Relaxed structures: W4Mo3

Films of W4Mo3 with (110) faces were cut to different thicknesses. Each has the bulk's composition, and bare surfaces. Indices refer to the conventional cell of the ordered crystal (C2/m). On the cubic axes of the simpler crystal in which Mo and W aren't told apart, (110) is of the type {431}. The in-plane lattice was held at the bulk's, and all atoms relaxed.

The (110) surface of W4Mo3 (C2/m), 4.3 Å film, relaxed in r2SCAN:
7
Lattice="2.7359 0 0 -0.9055 9.3025 0 0 0 16.7051" pbc="T T F"
W 1.678 0.717 6.818
W -0.044 3.175 7.232
Mo 0.938 5.703 7.685
Mo 1.83 8.226 8.353
Mo 0.892 1.446 9.02
W 1.875 3.974 9.473
W 0.152 6.432 9.888

The (110) surface of W4Mo3 (C2/m), 4.3 Å film, relaxed in PBEsol:
7
Lattice="2.7195 0 0 -0.9001 9.2549 0 0 0 16.7051" pbc="T T F"
W 1.667 0.712 6.822
W -0.045 3.162 7.234
Mo 0.935 5.674 7.687
Mo 1.819 8.184 8.353
Mo 0.884 1.438 9.018
W 1.864 3.95 9.471
W 0.152 6.401 9.883

The (110) surface of W4Mo3 (C2/m), 8.6 Å film, relaxed in r2SCAN:
14
Lattice="2.7359 0 0 -0.9055 9.3025 0 0 0 21.027" pbc="T T F"
W 1.762 0.807 6.689
W -0.042 3.236 7.186
Mo 0.947 5.704 7.78
Mo 1.827 8.195 8.304
Mo 0.936 1.422 8.97
W 1.827 3.938 9.559
W 0.012 6.451 10.207
W 0.913 8.924 10.82
W 0.004 2.134 11.468
Mo 0.894 4.65 12.057
Mo 1.834 7.18 12.723
Mo 0.884 0.368 13.247
W 1.872 2.837 13.841
W 0.068 5.266 14.338

The (110) surface of W4Mo3 (C2/m), 8.6 Å film, relaxed in PBEsol:
14
Lattice="2.7195 0 0 -0.9001 9.2549 0 0 0 21.027" pbc="T T F"
W 1.752 0.792 6.711
W -0.041 3.216 7.199
Mo 0.943 5.67 7.794
Mo 1.812 8.148 8.317
Mo 0.929 1.411 8.985
W 1.814 3.917 9.566
W 0.008 6.421 10.208
W 0.911 8.876 10.819
W 0.005 2.125 11.461
Mo 0.89 4.63 12.042
Mo 1.827 7.148 12.71
Mo 0.877 0.371 13.233
W 1.861 2.826 13.828
W 0.068 5.249 14.316

The (110) surface of W4Mo3 (C2/m), 13.0 Å film, relaxed in r2SCAN:
21
Lattice="2.7359 0 0 -0.9055 9.3025 0 0 0 25.349" pbc="T T F"
W 1.769 0.797 6.678
W -0.02 3.219 7.193
Mo 0.916 5.707 7.776
Mo 1.821 8.202 8.293
Mo 0.931 1.43 8.96
W 1.823 3.939 9.575
W 0.025 6.443 10.18
W 0.935 8.932 10.8
W 0.001 2.143 11.456
Mo 0.916 4.659 12.054
Mo 1.83 7.149 12.674
Mo 0.914 0.337 13.295
W 1.83 2.853 13.893
W -0.01 5.366 14.549
W 0.899 7.855 15.169
W 0.007 1.057 15.774
Mo 0.9 3.565 16.389
Mo 1.84 6.097 17.056
Mo 0.009 8.591 17.573
W 1.85 1.776 18.156
W 0.062 4.199 18.671

The (110) surface of W4Mo3 (C2/m), 13.0 Å film, relaxed in PBEsol:
21
Lattice="2.7195 0 0 -0.9001 9.2549 0 0 0 25.349" pbc="T T F"
W 1.758 0.785 6.711
W -0.023 3.202 7.22
Mo 0.909 5.676 7.802
Mo 1.809 8.155 8.315
Mo 0.924 1.419 8.984
W 1.811 3.919 9.593
W 0.024 6.412 10.193
W 0.932 8.885 10.811
W 0.001 2.131 11.461
Mo 0.91 4.635 12.057
Mo 1.819 7.113 12.674
Mo 0.909 0.335 13.292
W 1.818 2.839 13.888
W -0.012 5.34 14.538
W 0.896 7.814 15.156
W 0.009 1.051 15.756
Mo 0.895 3.551 16.365
Mo 1.83 6.071 17.034
Mo 0.01 8.549 17.547
W 1.842 1.768 18.129
W 0.061 4.186 18.638
